Relaxed structures: In2AlN3

Biaxial strain was applied to In2AlN3 in the (0001) plane. Positive strain is tensile. Indices refer to the conventional cell of the ordered crystal (P-3m1). The atoms and the rest of the lattice relaxed, so that the only stress is the imposed one.

In2AlN3 (P-3m1), +0.8% biaxial strain in the (0001) plane, relaxed in r2SCAN (VASP):
{"group": "P-3m1", "cell": {"a": 3.176, "c": 7.781}, "sites": [["Al", "1a", 0, 0, 0], ["In", "2d", "1/3", "2/3", 0.6765], ["N", "1b", 0, 0, 0.5], ["N", "2d", "1/3", "2/3", 0.1409]]}

In2AlN3 (P-3m1), +0.8% biaxial strain in the (0001) plane, relaxed in PBEsol (VASP):
{"group": "P-3m1", "cell": {"a": 3.172, "c": 7.765}, "sites": [["Al", "1a", 0, 0, 0], ["In", "2d", "1/3", "2/3", 0.6765], ["N", "1b", 0, 0, 0.5], ["N", "2d", "1/3", "2/3", 0.1408]]}

In2AlN3 (P-3m1), +1.6% biaxial strain in the (0001) plane, relaxed in r2SCAN (VASP):
{"group": "P-3m1", "cell": {"a": 3.201, "c": 7.755}, "sites": [["Al", "1a", 0, 0, 0], ["In", "2d", "1/3", "2/3", 0.6764], ["N", "1b", 0, 0, 0.5], ["N", "2d", "1/3", "2/3", 0.1412]]}

In2AlN3 (P-3m1), +1.6% biaxial strain in the (0001) plane, relaxed in PBEsol (VASP):
{"group": "P-3m1", "cell": {"a": 3.197, "c": 7.737}, "sites": [["Al", "1a", 0, 0, 0], ["In", "2d", "1/3", "2/3", 0.6764], ["N", "1b", 0, 0, 0.5], ["N", "2d", "1/3", "2/3", 0.141]]}

In2AlN3 (P-3m1), +2.4% biaxial strain in the (0001) plane, relaxed in r2SCAN (VASP):
{"group": "P-3m1", "cell": {"a": 3.226, "c": 7.729}, "sites": [["Al", "1a", 0, 0, 0], ["In", "2d", "1/3", "2/3", 0.6763], ["N", "1b", 0, 0, 0.5], ["N", "2d", "1/3", "2/3", 0.1414]]}

In2AlN3 (P-3m1), +2.4% biaxial strain in the (0001) plane, relaxed in PBEsol (VASP):
{"group": "P-3m1", "cell": {"a": 3.222, "c": 7.709}, "sites": [["Al", "1a", 0, 0, 0], ["In", "2d", "1/3", "2/3", 0.6763], ["N", "1b", 0, 0, 0.5], ["N", "2d", "1/3", "2/3", 0.1412]]}

In2AlN3 (P-3m1), +2.4% biaxial strain in the (0001) plane, other dimensions held, relaxed in r2SCAN (VASP):
{"group": "P-3m1", "cell": {"a": 3.226, "c": 7.807}, "sites": [["Al", "1a", 0, 0, 0], ["In", "2d", "1/3", "2/3", 0.6762], ["N", "1b", 0, 0, 0.5], ["N", "2d", "1/3", "2/3", 0.1414]]}

In2AlN3 (P-3m1), +2.4% biaxial strain in the (0001) plane, other dimensions held, relaxed in PBEsol (VASP):
{"group": "P-3m1", "cell": {"a": 3.222, "c": 7.794}, "sites": [["Al", "1a", 0, 0, 0], ["In", "2d", "1/3", "2/3", 0.6762], ["N", "1b", 0, 0, 0.5], ["N", "2d", "1/3", "2/3", 0.1412]]}
